Relaxed structures: C18H10Cl2O2S2

Hydrostatic pressure was applied to C18H10Cl2O2S2. The atoms and the lattice relaxed at each pressure.

C18H10Cl2O2S2 (P-1), at 1.5 GPa, relaxed in r2SCAN+D3(BJ):
{"group": "P-1", "cell": {"a": 3.666, "b": 8.536, "c": 11.024, "alpha": 84.28, "beta": 88.29, "gamma": 89.06}, "sites": [["C", "2i", 0.0903, 0.0302, 0.9487], ["C", "2i", 0.1726, 0.2005, 0.925], ["C", "2i", 0.3139, 0.76, 0.4201], ["C", "2i", 0.3533, 0.6216, 0.3641], ["C", "2i", 0.3649, 0.2302, 0.8078], ["C", "2i", 0.4103, 0.0927, 0.7492], ["C", "2i", 0.4225, 0.9056, 0.365], ["C", "2i", 0.4705, 0.5202, 0.8175], ["C", "2i", 0.491, 0.3755, 0.7527], ["Cl", "2i", 0.1231, 0.7509, 0.5663], ["H", "2i", 0.1908, 0.5511, 0.8423], ["H", "2i", 0.2555, 0.5122, 0.4105], ["H", "2i", 0.3758, 0.0116, 0.4091], ["H", "2i", 0.3864, 0.4983, 0.0969], ["H", "2i", 0.4073, 0.3808, 0.2379], ["O", "2i", 0.0776, 0.2948, 0.9969], ["S", "2i", 0.2419, 0.9214, 0.8326]]}

C18H10Cl2O2S2 (P-1), at 1.5 GPa, relaxed in rVV10:
{"group": "P-1", "cell": {"a": 3.679, "b": 8.551, "c": 11.044, "alpha": 84.5, "beta": 88.23, "gamma": 89.16}, "sites": [["C", "2i", 0.0908, 0.0303, 0.9486], ["C", "2i", 0.1728, 0.2007, 0.9246], ["C", "2i", 0.3099, 0.7599, 0.4217], ["C", "2i", 0.3502, 0.6209, 0.3653], ["C", "2i", 0.3663, 0.2305, 0.8071], ["C", "2i", 0.4134, 0.0923, 0.7481], ["C", "2i", 0.4182, 0.9059, 0.3664], ["C", "2i", 0.4723, 0.522, 0.8173], ["C", "2i", 0.4928, 0.3764, 0.752], ["Cl", "2i", 0.1172, 0.7511, 0.5691], ["H", "2i", 0.1927, 0.5521, 0.8441], ["H", "2i", 0.2526, 0.5109, 0.4116], ["H", "2i", 0.3703, 0.0127, 0.4106], ["H", "2i", 0.3787, 0.495, 0.0977], ["H", "2i", 0.4097, 0.3781, 0.2392], ["O", "2i", 0.0752, 0.2964, 0.9971], ["S", "2i", 0.2441, 0.9195, 0.8319]]}

C18H10Cl2O2S2 (P-1), at 1.5 GPa, relaxed in r2SCAN+D4:
{"group": "P-1", "cell": {"a": 3.677, "b": 8.556, "c": 11.021, "alpha": 84.39, "beta": 88.37, "gamma": 89.38}, "sites": [["C", "2i", 0.0903, 0.0301, 0.9488], ["C", "2i", 0.1719, 0.2001, 0.925], ["C", "2i", 0.3137, 0.7604, 0.4194], ["C", "2i", 0.3541, 0.6222, 0.3637], ["C", "2i", 0.3643, 0.2298, 0.808], ["C", "2i", 0.411, 0.0926, 0.7497], ["C", "2i", 0.4215, 0.9056, 0.3643], ["C", "2i", 0.4665, 0.5196, 0.8174], ["C", "2i", 0.4894, 0.3749, 0.7529], ["Cl", "2i", 0.1224, 0.7513, 0.5653], ["H", "2i", 0.1871, 0.5501, 0.8412], ["H", "2i", 0.2572, 0.5129, 0.4101], ["H", "2i", 0.3744, 0.0114, 0.4083], ["H", "2i", 0.3933, 0.498, 0.0964], ["H", "2i", 0.41, 0.3817, 0.2378], ["O", "2i", 0.0752, 0.2942, 0.9966], ["S", "2i", 0.243, 0.9215, 0.833]]}

C18H10Cl2O2S2 (P-1), at 3 GPa, relaxed in r2SCAN+D3(BJ):
{"group": "P-1", "cell": {"a": 3.566, "b": 8.412, "c": 10.916, "alpha": 84.19, "beta": 88.76, "gamma": 88.49}, "sites": [["C", "2i", 0.0914, 0.03, 0.9482], ["C", "2i", 0.1746, 0.2022, 0.9243], ["C", "2i", 0.3131, 0.7585, 0.4242], ["C", "2i", 0.3507, 0.6183, 0.3675], ["C", "2i", 0.3677, 0.2318, 0.806], ["C", "2i", 0.4116, 0.0924, 0.7469], ["C", "2i", 0.4209, 0.906, 0.3685], ["C", "2i", 0.4805, 0.5238, 0.8176], ["C", "2i", 0.4955, 0.3786, 0.7508], ["Cl", "2i", 0.1241, 0.7501, 0.5718], ["H", "2i", 0.195, 0.5586, 0.842], ["H", "2i", 0.2513, 0.5078, 0.4143], ["H", "2i", 0.3719, 0.0136, 0.4127], ["H", "2i", 0.3739, 0.4989, 0.0954], ["H", "2i", 0.3894, 0.3766, 0.2369], ["O", "2i", 0.0772, 0.2979, 0.9969], ["S", "2i", 0.244, 0.919, 0.8314]]}

C18H10Cl2O2S2 (P-1), at 3 GPa, relaxed in r2SCAN+D4:
{"group": "P-1", "cell": {"a": 3.575, "b": 8.431, "c": 10.907, "alpha": 84.31, "beta": 88.87, "gamma": 88.8}, "sites": [["C", "2i", 0.0914, 0.03, 0.9483], ["C", "2i", 0.173, 0.2019, 0.9243], ["C", "2i", 0.3129, 0.759, 0.4235], ["C", "2i", 0.352, 0.6189, 0.3671], ["C", "2i", 0.3666, 0.2315, 0.8062], ["C", "2i", 0.4119, 0.0922, 0.7473], ["C", "2i", 0.4201, 0.9061, 0.3678], ["C", "2i", 0.4768, 0.5233, 0.8175], ["C", "2i", 0.4935, 0.3782, 0.7509], ["Cl", "2i", 0.124, 0.7505, 0.5711], ["H", "2i", 0.1913, 0.5576, 0.8408], ["H", "2i", 0.2534, 0.5085, 0.4139], ["H", "2i", 0.3704, 0.0135, 0.4119], ["H", "2i", 0.3803, 0.4984, 0.095], ["H", "2i", 0.3922, 0.3772, 0.2367], ["O", "2i", 0.0749, 0.2976, 0.9966], ["S", "2i", 0.2445, 0.9192, 0.8318]]}

C18H10Cl2O2S2 (P-1), at 4.5 GPa, relaxed in r2SCAN+D3(BJ):
{"group": "P-1", "cell": {"a": 3.498, "b": 8.34, "c": 10.807, "alpha": 84.5, "beta": 89.44, "gamma": 88.78}, "sites": [["C", "2i", 0.0922, 0.0302, 0.948], ["C", "2i", 0.172, 0.2036, 0.9236], ["C", "2i", 0.3111, 0.7579, 0.4265], ["C", "2i", 0.3516, 0.6161, 0.3699], ["C", "2i", 0.3668, 0.2329, 0.8049], ["C", "2i", 0.4137, 0.0919, 0.7456], ["C", "2i", 0.4164, 0.9066, 0.3703], ["C", "2i", 0.4775, 0.5272, 0.8169], ["C", "2i", 0.4949, 0.3809, 0.7493], ["Cl", "2i", 0.1233, 0.75, 0.5754], ["H", "2i", 0.1863, 0.5623, 0.8395], ["H", "2i", 0.2535, 0.5047, 0.4171], ["H", "2i", 0.3622, 0.0152, 0.4143], ["H", "2i", 0.378, 0.496, 0.0943], ["H", "2i", 0.3869, 0.3723, 0.2362], ["O", "2i", 0.071, 0.3007, 0.996], ["S", "2i", 0.2464, 0.9171, 0.831]]}
